Relaxed structures from a DFT study of F on As's site in InAs (F-43m)

They can include metastable forms and reference structures, such as a clean host or a free molecule. Learned potentials proposed many of the starting structures, and made any amorphous part.

A periodic cell (As26FIn27, charge +2), relaxed in r2SCAN+rVV10:
54
Lattice="9.1235 0 -9.1235 0 9.1235 -9.1235 9.1235 9.1235 0" pbc="T T T"
F 10.737 9.918 -16.817
As 13.718 13.73 -16.665
As 16.76 16.744 -16.655
As 13.619 10.612 -13.757
As 10.575 7.615 -13.719
As 7.572 10.64 -13.654
As 16.71 13.651 -13.669
As 13.709 16.733 -13.68
As 10.699 13.736 -13.635
In 6.092 6.078 -12.167
In 12.167 6.149 -12.189
In 15.21 9.129 -12.163
In 12.171 12.12 -12.161
In 9.138 9.152 -12.138
As 10.591 4.604 -10.678
As 7.601 7.613 -10.667
As 13.717 13.639 -10.679
As 13.679 7.631 -10.634
As 4.561 10.605 -10.648
As 16.801 10.618 -10.577
As 10.638 10.659 -10.629
As 7.596 13.709 -10.627
As 10.722 16.71 -10.635
In 9.131 6.149 -9.117
In 15.233 6.148 -9.118
In 0.077 9.021 -9.086
In 6.125 9.131 -9.118
In 12.162 9.148 -9.118
In 15.203 12.122 -9.128
In 9.114 12.181 -9.122
In 12.19 15.118 -9.15
As 7.558 4.61 -7.658
As 4.549 7.588 -7.684
As 10.641 7.637 -7.602
As 7.608 10.654 -7.606
As 13.672 10.66 -7.597
As 10.646 13.673 -7.606
In 2.999 9.022 -6.16
In 3.046 3.063 -6.073
In 6.046 6.139 -6.07
In 12.155 6.152 -6.084
In 9.123 9.148 -6.083
In 15.18 9.153 -6.092
In 6.087 12.131 -6.071
In 9.112 15.136 -6.071
In 8.847 3.368 -5.802
As 4.549 4.59 -4.557
As 7.609 7.623 -4.567
As 10.647 10.656 -4.573
In 12.156 9.131 -3.087
In 6.056 3.087 -3.013
In 9.108 6.135 -3.001
In 9.12 12.133 -3.047
In 3.278 3.311 -0.23

A periodic cell (As26FIn27), relaxed in r2SCAN+rVV10:
54
Lattice="9.1235 0 -9.1235 0 9.1235 -9.1235 9.1235 9.1235 0" pbc="T T T"
F 10.661 9.563 -16.755
As 13.626 13.717 -16.731
As 16.687 16.677 -16.676
In 15.158 12.19 -15.236
As 7.756 10.806 -13.86
As 13.61 10.622 -13.764
As 10.587 7.558 -13.66
As 10.642 13.722 -13.744
As 16.685 13.652 -13.66
As 13.717 16.841 -13.657
In 6.074 6.122 -12.175
In 9.091 9.218 -12.237
In 15.208 9.173 -12.165
In 12.138 12.192 -12.217
In 9.144 3.074 -12.128
In 12.183 6.082 -12.139
As 13.685 7.64 -10.652
As 7.551 7.725 -10.702
As 10.645 10.663 -10.671
As 13.714 13.65 -10.688
As 7.592 13.683 -10.653
As 10.693 16.671 -10.69
As 10.632 4.606 -10.599
As 16.802 10.629 -10.572
As 4.383 10.801 -10.483
In 9.063 6.192 -9.187
In 6.015 9.216 -9.159
In 12.182 15.141 -9.152
In 6.12 3.069 -9.107
In 15.172 6.078 -9.146
In 12.149 9.152 -9.123
In 9.113 12.158 -9.135
In 9.126 18.037 -9.127
In 11.76 3.044 -8.738
As 4.595 7.551 -7.667
As 7.644 4.608 -7.621
As 10.637 7.626 -7.611
As 7.581 10.66 -7.603
As 13.693 10.664 -7.619
As 10.636 13.668 -7.614
In 9.495 3.056 -6.477
In 6.134 0.092 -6.062
In 6.106 6.077 -6.063
In 3.038 8.919 -6.097
In 9.127 9.15 -6.096
In 12.159 12.159 -6.087
In 9.101 15.142 -6.066
In 12.209 6.177 -6.042
As 4.553 4.559 -4.567
As 7.595 7.638 -4.564
As 10.63 10.663 -4.552
In 9.098 6.074 -3.077
In 3.064 0.088 -2.989
In 6.07 3.032 -3.044

A periodic cell (As26FIn27, charge +1, atomic moments summing to 0.5 μB), relaxed in r2SCAN+rVV10:
54
Lattice="9.1235 0 -9.1235 0 9.1235 -9.1235 9.1235 9.1235 0" pbc="T T T"
F 10.691 9.967 -16.796
As 13.683 13.706 -16.704
As 16.728 16.717 -16.678
As 10.595 7.599 -13.695
As 13.632 10.622 -13.747
As 7.639 10.686 -13.717
As 10.677 13.711 -13.683
As 16.709 13.654 -13.666
As 13.706 16.758 -13.669
In 6.086 6.088 -12.164
In 12.183 6.113 -12.172
In 15.211 9.141 -12.167
In 9.118 9.159 -12.162
In 12.171 12.154 -12.174
As 7.587 7.634 -10.664
As 13.712 13.651 -10.663
As 10.625 4.587 -10.642
As 13.682 7.629 -10.644
As 16.786 10.624 -10.59
As 4.527 10.678 -10.606
As 10.648 10.654 -10.647
As 7.605 13.693 -10.641
As 10.693 16.706 -10.65
In 6.099 3.028 -9.114
In 12.128 3.092 -9.086
In 9.112 6.135 -9.138
In 15.208 6.108 -9.143
In 12.159 9.141 -9.116
In 6.087 9.152 -9.128
In 9.122 12.165 -9.127
In 12.181 15.15 -9.139
In 9.173 18.158 -9.086
As 4.559 7.588 -7.652
As 7.61 4.582 -7.629
As 10.645 7.615 -7.605
As 13.684 10.65 -7.604
As 7.602 10.652 -7.603
As 10.643 13.67 -7.606
In 6.087 0.039 -6.07
In 3.044 3.043 -6.08
In 9.159 3.112 -6.104
In 6.083 6.104 -6.069
In 12.183 6.137 -6.071
In 2.993 9.05 -6.14
In 9.134 9.143 -6.09
In 6.076 12.159 -6.086
In 9.113 15.152 -6.07
As 4.555 4.573 -4.571
As 7.607 7.625 -4.571
As 10.644 10.651 -4.561
In 3.054 0.033 -3.041
In 0.012 3.036 -3.026
In 6.076 3.076 -3.04
In 9.104 6.103 -3.043

A periodic cell (As26FIn27, charge +2), relaxed in r2SCAN+rVV10:
54
Lattice="9.1235 0 -9.1235 0 9.1235 -9.1235 9.1235 9.1235 0" pbc="T T T"
In 15.224 15.199 -18.209
F 10.68 10.611 -17.456
As 13.631 13.598 -16.758
As 16.824 16.783 -16.747
In 12.19 15.19 -15.235
As 16.717 13.715 -13.727
As 13.734 16.699 -13.745
As 10.628 7.557 -13.633
As 7.596 10.592 -13.626
As 13.757 10.692 -13.618
As 10.729 13.719 -13.602
In 6.111 6.106 -12.173
In 12.219 18.217 -12.242
In 9.184 9.146 -12.093
In 12.183 12.138 -12.08
In 6.08 12.17 -12.102
In 9.125 15.233 -12.098
As 10.588 4.544 -10.646
As 7.621 7.605 -10.646
As 13.707 7.593 -10.605
As 4.571 10.565 -10.646
As 10.679 10.635 -10.571
As 16.756 10.708 -10.643
As 7.62 13.677 -10.605
As 13.728 13.701 -10.646
As 10.744 16.725 -10.649
In 9.152 6.13 -9.108
In 6.148 9.137 -9.102
In 12.198 9.104 -9.075
In 15.181 12.145 -9.107
In 9.134 12.161 -9.091
In 12.166 15.146 -9.109
As 7.596 4.574 -7.645
As 4.599 7.563 -7.647
As 10.659 7.602 -7.572
As 7.637 10.632 -7.573
As 13.69 10.646 -7.576
As 10.671 13.651 -7.58
In 6.118 0.003 -6.121
In 9.153 9.123 -6.053
In 6.107 12.173 -6.114
In 9.153 15.196 -6.113
In 3.066 3.04 -6.04
In 6.103 6.077 -6.044
In 8.874 3.338 -5.764
In 3.355 8.851 -5.777
As 4.586 4.552 -4.53
As 7.631 7.594 -4.544
As 10.662 10.641 -4.548
In 9.112 12.19 -3.109
In 3.081 6.048 -2.977
In 6.142 9.089 -2.978
In 0.083 0.039 -0.108
In 2.994 2.97 -0.11

A periodic cell (As26FIn27, charge +1, atomic moments summing to 0.5 μB), relaxed in r2SCAN+rVV10:
54
Lattice="9.1235 0 -9.1235 0 9.1235 -9.1235 9.1235 9.1235 0" pbc="T T T"
As 13.742 13.731 -16.705
As 16.752 16.735 -16.671
F 10.481 10.095 -16.577
In 9.228 12.104 -15.29
In 12.194 15.239 -15.196
As 10.616 7.619 -13.704
As 7.664 10.657 -13.723
As 13.665 10.655 -13.735
As 10.674 13.679 -13.716
As 16.737 13.676 -13.664
As 13.707 16.741 -13.665
In 6.108 6.099 -12.156
In 12.182 12.178 -12.172
In 9.133 9.146 -12.146
As 10.665 4.612 -10.672
As 13.712 7.638 -10.65
As 13.72 13.675 -10.66
As 7.617 7.619 -10.639
As 4.591 10.678 -10.644
As 10.671 10.655 -10.65
As 16.802 10.656 -10.604
As 7.643 13.701 -10.648
As 10.702 16.749 -10.625
In 6.114 3.053 -9.121
In 9.154 6.119 -9.123
In 0.045 9.085 -9.061
In 6.12 9.16 -9.124
In 12.188 9.151 -9.12
In 9.155 12.172 -9.129
In 12.197 15.178 -9.137
As 7.661 4.555 -7.619
As 4.561 7.629 -7.647
As 10.68 7.619 -7.606
As 7.638 10.66 -7.602
As 13.714 10.659 -7.606
As 10.671 13.683 -7.607
In 6.084 0.024 -6.062
In 3.071 3.051 -6.086
In 6.114 6.109 -6.094
In 2.997 9.105 -6.124
In 9.164 9.142 -6.091
In 6.117 12.168 -6.085
In 9.138 15.164 -6.074
As 4.592 4.584 -4.587
As 7.635 7.625 -4.577
As 10.673 10.658 -4.567
In 6.133 3.089 -3.072
In 3.096 6.138 -3.081
In 6.117 9.143 -3.051
In 3.071 0.036 -3.042
In 0.043 3.05 -3.041
In 9.145 6.108 -3.049
In 3.13 3.17 -0.053
In 6.134 6.13 -0.029

A periodic cell (As26FIn27, charge +1, atomic moments summing to 0.5 μB), relaxed in r2SCAN+rVV10:
54
Lattice="9.1235 0 -9.1235 0 9.1235 -9.1235 9.1235 9.1235 0" pbc="T T T"
In 9.137 9.114 -18.182
As 13.717 13.703 -16.745
As 16.726 16.716 -16.695
F 10.373 10.198 -16.52
In 12.092 9.117 -15.253
In 9.193 12.047 -15.301
As 10.64 13.643 -13.752
As 10.605 7.599 -13.708
As 7.623 10.62 -13.73
As 13.652 10.648 -13.746
As 16.722 13.663 -13.688
As 13.67 16.71 -13.689
In 9.117 9.129 -12.155
In 12.165 12.174 -12.191
In 15.215 15.209 -12.179
As 10.659 4.586 -10.677
As 7.604 7.592 -10.652
As 13.694 7.63 -10.669
As 4.578 10.643 -10.672
As 10.654 10.647 -10.67
As 7.628 13.685 -10.677
As 13.695 13.676 -10.674
As 16.77 10.658 -10.621
As 10.667 16.752 -10.63
In 6.088 3.055 -9.131
In 9.143 6.094 -9.134
In 6.108 9.141 -9.14
In 12.166 9.137 -9.138
In 9.134 12.161 -9.149
In 12.175 15.185 -9.149
As 4.539 7.631 -7.651
As 7.652 4.531 -7.623
As 10.661 7.604 -7.621
As 7.621 10.646 -7.62
As 13.692 10.645 -7.626
As 10.652 13.673 -7.63
In 6.102 6.104 -6.11
In 12.169 6.079 -6.104
In 9.146 9.129 -6.106
In 15.171 9.119 -6.083
In 6.096 12.158 -6.109
In 12.174 12.163 -6.107
In 9.127 15.16 -6.094
As 4.577 4.569 -4.611
As 7.62 7.615 -4.589
As 10.652 10.65 -4.586
In 0.027 3.045 -3.054
In 6.107 3.072 -3.088
In 3.088 6.114 -3.09
In 9.139 6.094 -3.071
In 6.103 9.138 -3.066
In 12.165 9.14 -3.066
In 3.103 3.108 -0.066
In 6.116 6.112 -0.061

A periodic cell (As26FIn27), relaxed in r2SCAN+rVV10:
54
Lattice="9.1235 0 -9.1235 0 9.1235 -9.1235 9.1235 9.1235 0" pbc="T T T"
In 11.728 12.117 -17.81
F 10.775 9.611 -16.865
As 13.629 13.702 -16.744
As 16.711 16.685 -16.683
In 6.153 9.212 -15.183
In 15.171 12.192 -15.241
In 12.235 15.298 -15.172
As 13.626 10.617 -13.771
As 7.757 10.809 -13.843
As 10.599 7.563 -13.676
As 16.703 13.647 -13.665
As 10.67 13.731 -13.731
As 13.74 16.833 -13.655
In 6.098 6.115 -12.173
In 9.106 9.216 -12.239
In 15.218 9.164 -12.171
In 6.061 12.155 -12.15
In 12.155 12.179 -12.218
In 9.16 3.073 -12.127
In 3.084 9.201 -12.11
As 13.693 7.636 -10.656
As 7.572 7.72 -10.702
As 10.66 10.657 -10.671
As 13.731 13.642 -10.692
As 7.603 13.679 -10.653
As 10.707 16.657 -10.697
As 10.657 4.586 -10.586
As 16.812 10.623 -10.578
As 4.386 10.793 -10.468
In 9.088 6.184 -9.192
In 6.029 9.207 -9.161
In 12.194 15.127 -9.158
In 6.134 3.06 -9.109
In 12.163 9.146 -9.12
In 9.123 12.149 -9.137
In 9.153 18.04 -9.141
As 4.607 7.537 -7.674
As 7.649 4.613 -7.627
As 10.65 7.621 -7.608
As 7.593 10.654 -7.603
As 13.709 10.657 -7.619
As 10.649 13.657 -7.617
In 9.474 3.089 -6.432
In 6.111 6.072 -6.064
In 3.058 8.921 -6.116
In 9.14 9.148 -6.095
In 12.169 12.148 -6.088
In 9.115 15.136 -6.074
As 4.559 4.553 -4.569
As 7.605 7.63 -4.57
As 10.645 10.655 -4.548
In 9.105 6.07 -3.079
In 3.062 6.077 -3.019
In 6.06 6.076 -0.025

A periodic cell (As63FIn64, charge +1, atomic moments summing to 0.5 μB), relaxed in r2SCAN+rVV10:
128
Lattice="-12.1647 0 12.1647 0 12.1647 12.1647 -12.1647 12.1647 0" pbc="T T T"
In -6.086 3.04 3.045
In -3.045 6.091 3.05
In -6.089 9.123 3.046
In -9.16 12.061 2.993
In -3.053 0.016 3.056
As -13.637 13.702 4.516
As -4.562 4.559 4.559
As -7.611 7.594 4.554
As -10.699 10.634 4.551
In -6.114 12.161 6.049
In -6.081 0.007 6.084
In -9.122 3.039 6.081
In -3.026 3.05 6.071
In -6.082 6.085 6.085
In -0.007 6.088 6.088
In -9.122 9.128 6.07
In -3.044 9.125 6.085
In -12.176 12.18 6.097
In -9.126 15.192 6.088
As -7.607 4.559 7.604
As -10.653 7.606 7.595
As -4.561 7.602 7.604
As -13.696 10.649 7.598
As -7.609 10.646 7.6
As -16.729 13.695 7.606
As -10.642 13.68 7.611
As -13.68 16.726 7.607
In -9.112 0.01 9.109
In -6.102 3.047 9.145
In -9.116 6.091 9.122
In -3.043 6.085 9.125
In -12.166 9.137 9.118
In -6.078 9.127 9.12
In -15.205 12.173 9.126
In -9.123 12.158 9.132
In -12.166 15.203 9.127
In -6.078 15.188 9.124
In -9.123 18.218 9.112
In -12.167 21.283 9.128
In -3.013 12.16 9.151
As -13.7 7.623 10.63
As -7.604 7.61 10.649
As -16.732 10.647 10.634
As -10.649 10.646 10.647
As -13.682 13.682 10.646
As -7.602 13.678 10.646
As -10.64 16.712 10.644
As -10.673 4.571 10.652
As -4.558 10.644 10.653
As -19.82 13.692 10.696
As -16.726 16.724 10.651
As -13.679 19.761 10.652
In -9.112 21.218 12.15
In -9.172 3.076 12.214
In -12.175 6.13 12.155
In -6.083 6.085 12.159
In -15.212 9.137 12.164
In -9.124 9.136 12.166
In -18.234 12.174 12.155
In -12.164 12.166 12.166
In -6.088 12.158 12.168
In -15.203 15.202 12.162
In -9.123 15.195 12.166
In -3.041 15.189 12.174
In -12.169 18.221 12.161
In -6.069 18.22 12.163
In -15.197 21.29 12.166
In -12.118 24.222 12.198
As -19.77 10.621 13.632
F -22.759 12.952 13.624
As -13.681 4.576 13.657
As -16.733 7.605 13.676
As -10.644 7.618 13.687
As -13.682 10.645 13.68
As -7.604 10.644 13.692
As -16.719 13.678 13.685
As -10.645 13.681 13.685
As -4.568 13.68 13.688
As -19.775 16.731 13.716
As -13.687 16.711 13.689
As -7.601 16.716 13.681
As -10.646 19.736 13.684
As -16.724 19.767 13.693
As -13.677 22.798 13.738
In -12.122 3.098 15.17
In -9.112 6.13 15.216
In -12.164 9.135 15.207
In -6.073 9.139 15.209
In -15.198 12.158 15.206
In -9.124 12.168 15.206
In -18.24 15.192 15.201
In -12.163 15.195 15.207
In -15.216 18.22 15.205
In -9.122 18.223 15.208
In -12.178 21.22 15.216
As -13.679 7.608 16.725
As -16.728 10.646 16.72
As -10.637 10.644 16.726
As -19.839 13.677 16.653
As -13.683 13.678 16.727
As -7.602 13.682 16.729
As -22.776 16.741 16.727
As -16.736 16.708 16.736
As -10.649 16.716 16.73
As -13.701 19.73 16.744
As -19.752 19.79 16.741
As -16.719 22.813 16.74
In -12.163 12.157 18.242
In -15.206 15.188 18.249
In -18.246 18.244 18.248
In -9.121 9.137 18.255
In -12.166 18.222 18.259
In -15.207 21.28 18.252
As -13.678 10.642 19.77
As -16.729 13.661 19.764
As -10.644 13.679 19.763
As -19.755 16.706 19.758
As -13.693 16.708 19.779
As -22.799 19.766 19.771
As -16.724 19.759 19.77
As -19.754 22.812 19.773
In -12.158 15.192 21.286
In -15.206 18.239 21.289
In -18.244 21.279 21.287
As -16.712 16.704 22.803
As -19.75 19.727 22.793
As -22.756 22.786 22.807
As -13.615 13.672 22.877

A periodic cell (As63FIn64, charge +2), relaxed in r2SCAN+rVV10:
128
Lattice="-12.1647 0 12.1647 0 12.1647 12.1647 -12.1647 12.1647 0" pbc="T T T"
In -6.094 3.049 3.049
In -6.091 9.123 3.049
In -9.167 12.039 2.971
In -3.08 6.127 3.057
In -0.287 3.339 3.324
As -10.7 10.636 4.545
As -4.576 4.577 4.566
As -7.616 7.605 4.554
As -13.723 13.658 4.599
In -6.118 12.16 6.049
In -9.119 3.047 6.073
In -3.077 3.079 6.118
In -6.094 6.104 6.09
In -0.015 6.126 6.122
In -9.121 9.136 6.069
In -3.054 9.135 6.097
In -12.152 12.17 6.118
In -9.119 15.163 6.096
As -7.615 4.572 7.604
As -10.661 7.619 7.585
As -4.568 7.61 7.61
As -13.694 10.645 7.596
As -7.609 10.647 7.597
As -16.736 13.684 7.61
As -10.646 13.687 7.626
As -13.687 16.741 7.617
In -6.072 3.072 9.11
In -9.118 6.125 9.1
In -3.049 6.104 9.135
In -12.169 9.135 9.121
In -6.077 9.138 9.122
In -0.009 9.122 9.132
In -15.2 12.171 9.124
In -9.12 12.156 9.133
In -12.175 15.212 9.135
In -6.078 15.18 9.116
In -9.121 18.209 9.111
In -3.01 12.158 9.156
As -10.698 4.59 10.62
As -13.696 7.606 10.629
As -7.6 7.614 10.648
As -16.723 10.637 10.626
As -10.652 10.648 10.644
As -19.746 13.638 10.621
As -13.687 13.683 10.646
As -7.604 13.681 10.645
As -10.641 16.716 10.647
As -4.557 10.65 10.657
As -16.728 16.736 10.654
As -13.68 19.77 10.66
In -8.874 3.293 11.914
In -9.1 21.203 12.139
In -12.159 6.148 12.175
In -6.058 6.12 12.165
In -15.203 9.13 12.159
In -9.115 9.148 12.157
In -3.028 9.138 12.167
In -18.202 12.155 12.171
In -12.164 12.168 12.167
In -6.095 12.158 12.164
In -15.199 15.21 12.159
In -9.123 15.195 12.167
In -3.055 15.162 12.158
In -12.168 18.229 12.163
In -6.067 18.212 12.16
In -12.096 24.205 12.205
As -13.726 4.601 13.635
As -19.765 10.612 13.623
F -22.752 12.934 13.631
As -16.744 7.615 13.665
As -10.646 7.646 13.687
As -13.687 10.646 13.68
As -7.604 10.648 13.696
As -16.708 13.681 13.683
As -10.646 13.682 13.685
As -4.582 13.687 13.688
As -13.684 16.715 13.688
As -7.602 16.721 13.681
As -19.747 16.75 13.742
As -10.642 19.745 13.682
As -16.707 19.782 13.706
As -13.667 22.802 13.742
In -9.136 6.148 15.201
In -12.178 9.146 15.219
In -6.081 9.135 15.211
In -15.2 12.153 15.21
In -9.127 12.172 15.207
In -3.078 12.17 15.195
In -18.228 15.164 15.212
In -12.164 15.195 15.207
In -15.213 18.215 15.205
In -9.122 18.231 15.206
In -12.178 21.213 15.22
As -19.857 13.66 16.633
As -13.692 7.615 16.735
As -16.735 10.645 16.723
As -10.637 10.646 16.729
As -13.687 13.678 16.724
As -7.602 13.686 16.728
As -16.735 16.702 16.73
As -10.647 16.72 16.725
As -13.702 19.727 16.743
As -19.754 19.772 16.736
As -16.722 22.81 16.736
As -22.763 16.763 16.764
In -9.12 9.13 18.245
In -12.171 12.155 18.237
In -6.085 12.171 18.24
In -15.21 15.182 18.25
In -18.244 18.232 18.245
In -15.204 21.278 18.245
In -12.164 18.22 18.255
As -10.643 13.683 19.747
As -13.678 10.646 19.776
As -16.727 13.656 19.764
As -19.76 16.698 19.751
As -13.689 16.704 19.773
As -22.788 19.778 19.787
As -16.72 19.752 19.762
As -19.752 22.804 19.764
In -9.133 12.157 21.241
In -12.17 15.168 21.268
In -15.205 18.23 21.284
In -18.24 21.272 21.279
As -16.712 16.698 22.8
As -19.74 19.718 22.782
As -22.747 22.778 22.805
As -13.594 13.661 22.893

A periodic cell (As63FIn64), relaxed in r2SCAN+rVV10:
128
Lattice="-12.1647 0 12.1647 0 12.1647 12.1647 -12.1647 12.1647 0" pbc="T T T"
In -6.068 3.04 3.041
In -9.113 6.063 3.05
In -6.053 9.089 3.05
In -9.119 11.934 3.04
In -15.142 12.238 3.076
As -13.462 13.823 4.347
As -4.537 4.558 4.556
As -7.591 7.582 4.574
As -10.695 10.582 4.603
In -12.193 12.236 6.024
In -15.11 15.188 5.995
In -9.123 3.04 6.096
In -12.17 6.058 6.11
In -6.066 6.056 6.1
In -15.199 9.141 6.084
In -9.114 9.091 6.109
In -18.219 12.193 6.109
As -7.609 4.557 7.628
As -10.653 7.588 7.628
As -4.557 7.604 7.607
As -13.682 10.697 7.57
As -7.602 10.653 7.597
As -10.639 13.689 7.584
As -16.723 13.755 7.609
As -13.671 16.723 7.587
In -15.196 6.104 9.131
In -18.242 9.139 9.128
In -6.07 9.14 9.121
In -12.162 9.174 9.099
In -15.224 12.192 9.104
In -9.122 12.179 9.118
In -12.157 15.201 9.114
In -15.217 18.219 9.114
In -12.168 21.252 9.099
In -12.131 3.059 9.165
In -9.118 6.077 9.162
In -21.251 12.237 9.187
In -18.338 15.188 9.223
As -7.599 7.63 10.648
As -13.706 7.68 10.619
As -16.756 10.696 10.645
As -10.637 10.662 10.646
As -13.69 13.693 10.638
As -7.59 13.689 10.64
As -10.637 16.719 10.637
As -13.692 19.747 10.636
As -10.643 4.578 10.7
As -4.547 10.654 10.651
As -16.742 16.722 10.658
As -19.985 13.823 10.87
In -12.2 6.146 12.128
In -18.304 12.235 12.133
In -9.105 21.218 12.149
In -15.163 3.059 12.197
In -18.217 6.057 12.158
In -6.115 6.073 12.166
In -9.126 9.139 12.18
In -15.228 9.173 12.165
In -12.169 12.178 12.16
In -6.069 12.178 12.173
In -15.215 15.199 12.171
In -9.117 15.203 12.163
In -12.171 18.225 12.159
In -15.227 21.254 12.161
In -12.161 24.097 12.163
In -21.72 15.2 12.608
As -19.72 10.579 13.633
As -13.631 4.582 13.684
As -16.7 7.588 13.674
As -10.635 7.609 13.691
As -13.682 10.661 13.69
As -7.594 10.663 13.691
F -22.79 12.509 13.668
As -16.745 13.688 13.69
As -10.642 13.688 13.686
As -4.537 13.692 13.689
As -19.813 16.743 13.697
As -13.691 16.716 13.691
As -7.59 16.721 13.682
As -10.641 19.735 13.685
As -16.746 19.751 13.698
As -13.723 22.748 13.741
In -23.897 15.209 14.783
In -15.169 6.078 15.212
In -12.147 9.138 15.202
In -6.047 9.172 15.214
In -15.21 12.178 15.206
In -9.113 12.182 15.216
In -18.28 15.223 15.184
In -12.164 15.202 15.213
In -15.226 18.221 15.214
In -12.177 21.217 15.221
In -21.237 18.312 15.256
As -19.857 13.669 16.636
As -13.68 7.63 16.729
As -16.733 10.653 16.727
As -10.638 10.663 16.734
As -13.688 13.688 16.738
As -7.589 13.694 16.739
As -22.796 16.746 16.683
As -16.749 16.706 16.739
As -10.645 16.722 16.737
As -16.685 22.862 16.732
As -13.705 19.728 16.752
As -19.728 19.843 16.763
In -12.164 6.075 18.216
In -18.287 12.182 18.208
In -21.31 15.222 18.213
In -15.209 9.14 18.257
In -9.114 9.171 18.28
In -12.155 12.178 18.26
In -15.21 15.204 18.261
In -18.239 18.264 18.253
As -19.753 16.705 19.743
As -22.795 19.751 19.746
As -13.678 10.653 19.78
As -16.724 13.663 19.768
As -10.638 13.691 19.792
As -13.689 16.707 19.802
As -16.718 19.785 19.772
As -19.759 22.861 19.807
In -15.162 12.184 21.33
In -18.231 15.204 21.283
In -21.278 18.222 21.266
As -16.69 16.706 22.802
As -19.738 19.727 22.787
As -22.752 22.744 22.765
As -13.589 13.671 22.903

A periodic cell (As63FIn64, charge +1, atomic moments summing to 0.5 μB), relaxed in r2SCAN+rVV10:
128
Lattice="-12.1647 0 12.1647 0 12.1647 12.1647 -12.1647 12.1647 0" pbc="T T T"
In -3.039 3.031 0.013
In -6.085 3.039 3.045
In -9.143 12.039 3.007
In -3.031 0.023 3.055
In -3.042 6.092 3.06
In -6.08 9.108 3.051
As -13.616 13.727 4.494
As -4.564 4.564 4.561
As -7.606 7.594 4.562
As -10.681 10.623 4.565
In -3.022 3.049 6.058
In -6.085 6.078 6.09
In -0.018 6.095 6.085
In -9.118 9.114 6.082
In -3.051 9.137 6.097
In -18.234 12.172 6.092
In -12.177 12.187 6.071
In -9.134 15.193 6.081
As -7.615 4.56 7.606
As -10.647 7.597 7.606
As -4.564 7.603 7.603
As -7.601 10.645 7.59
As -13.685 10.655 7.588
As -16.727 13.707 7.604
As -10.649 13.678 7.602
As -13.685 16.727 7.599
In -9.112 0.015 9.127
In -6.112 3.047 9.146
In -15.2 6.074 9.129
In -9.111 6.089 9.131
In -3.048 6.079 9.121
In -12.162 9.136 9.113
In -6.071 9.135 9.117
In -15.214 12.171 9.112
In -9.122 12.16 9.121
In -12.169 15.2 9.123
In -6.074 15.189 9.117
In -9.123 18.222 9.112
In -12.174 21.272 9.125
As -13.695 7.626 10.631
As -7.597 7.616 10.639
As -10.642 10.646 10.643
As -4.548 10.646 10.647
As -16.734 10.652 10.638
As -13.691 13.679 10.639
As -7.596 13.676 10.639
As -16.735 16.724 10.646
As -10.642 16.712 10.641
As -13.685 19.752 10.647
As -10.672 4.574 10.654
As -19.837 13.712 10.714
In -9.203 3.085 12.246
In -12.18 6.118 12.158
In -6.088 6.087 12.151
In -15.215 9.133 12.168
In -9.119 9.132 12.168
In -18.251 12.179 12.154
In -12.166 12.166 12.163
In -6.078 12.163 12.167
In -15.208 15.2 12.163
In -9.118 15.194 12.164
In -12.163 18.227 12.166
In -6.068 18.228 12.165
In -9.108 21.232 12.15
In -15.203 21.277 12.158
In -12.13 24.208 12.186
As -19.754 10.611 13.646
F -22.751 12.85 13.626
As -13.687 4.581 13.666
As -16.724 7.596 13.683
As -10.642 7.611 13.685
As -13.685 10.645 13.685
As -7.597 10.649 13.69
As -16.727 13.678 13.683
As -10.644 13.682 13.685
As -4.56 13.682 13.693
As -19.774 16.739 13.715
As -13.688 16.713 13.687
As -7.599 16.719 13.684
As -16.727 19.761 13.687
As -10.645 19.752 13.684
As -13.689 22.787 13.724
In -12.077 3.096 15.122
In -9.116 6.118 15.223
In -12.163 9.13 15.21
In -15.209 12.157 15.207
In -9.121 12.17 15.21
In -18.247 15.192 15.201
In -12.168 15.195 15.211
In -15.218 18.225 15.205
In -9.123 18.233 15.205
In -12.179 21.236 15.221
In -18.234 21.298 15.205
As -13.694 7.62 16.735
As -16.741 10.646 16.729
As -10.64 10.647 16.731
As -19.844 13.674 16.651
As -13.69 13.676 16.731
As -7.596 13.681 16.733
As -22.788 16.748 16.734
As -16.734 16.703 16.729
As -10.647 16.721 16.727
As -13.703 19.737 16.741
As -19.75 19.786 16.74
As -16.713 22.821 16.727
In -18.281 12.175 18.216
In -9.126 15.201 18.242
In -18.247 18.237 18.246
In -15.207 21.283 18.249
In -12.164 12.161 18.251
In -15.212 15.189 18.256
In -12.165 18.231 18.259
In -21.287 21.296 18.258
As -13.682 10.647 19.783
As -16.725 13.661 19.769
As -10.639 13.681 19.769
As -19.764 16.701 19.756
As -13.685 16.707 19.777
As -22.803 19.763 19.769
As -16.723 19.754 19.768
As -19.761 22.818 19.775
In -15.174 12.17 21.322
In -12.158 15.194 21.291
In -18.244 21.281 21.287
As -16.715 16.705 22.806
As -19.749 19.734 22.79
As -22.767 22.778 22.797
As -13.614 13.678 22.882

A periodic cell (As26FIn27), relaxed in r2SCAN+rVV10:
54
Lattice="9.1235 0 -9.1235 0 9.1235 -9.1235 9.1235 9.1235 0" pbc="T T T"
In 12.035 11.98 -18.146
In 9.334 9.511 -18.036
As 13.629 13.627 -16.788
As 16.78 16.837 -16.805
F 11.283 10.927 -16.094
In 9.222 11.978 -15.339
In 18.212 15.259 -15.265
In 15.199 12.201 -15.224
In 12.145 15.153 -15.226
In 12.286 9.158 -15.089
As 10.629 7.622 -13.712
As 7.6 10.612 -13.719
As 10.581 13.627 -13.746
As 16.729 13.72 -13.712
As 13.65 16.696 -13.718
As 13.771 10.693 -13.599
In 12.156 6.077 -12.163
In 9.114 9.127 -12.155
In 12.143 12.202 -12.174
In 18.213 12.176 -12.176
In 15.192 15.216 -12.18
As 10.644 10.646 -10.653
As 10.653 4.5 -10.618
As 7.601 7.585 -10.647
As 13.67 7.592 -10.642
As 4.53 10.615 -10.645
As 16.744 10.646 -10.625
As 7.6 13.681 -10.649
As 13.657 13.72 -10.645
As 10.561 16.835 -10.591
In 15.189 12.173 -9.159
In 12.102 15.257 -9.163
In 9.12 6.052 -9.131
In 15.223 6.102 -9.121
In 6.094 9.128 -9.132
In 12.153 9.124 -9.118
In 9.123 12.162 -9.125
As 7.63 4.497 -7.601
As 4.536 7.618 -7.623
As 10.633 7.582 -7.613
As 7.596 10.648 -7.602
As 13.678 10.648 -7.616
As 10.629 13.704 -7.618
In 6.086 6.074 -6.095
In 9.13 9.126 -6.093
In 15.186 9.093 -6.107
In 12.138 12.159 -6.106
As 4.539 4.556 -4.586
As 7.604 7.591 -4.579
As 10.629 10.648 -4.565
In 6.071 3.064 -3.054
In 12.139 9.092 -3.055
In 9.127 6.101 -3.03
In 6.131 9.096 -2.994
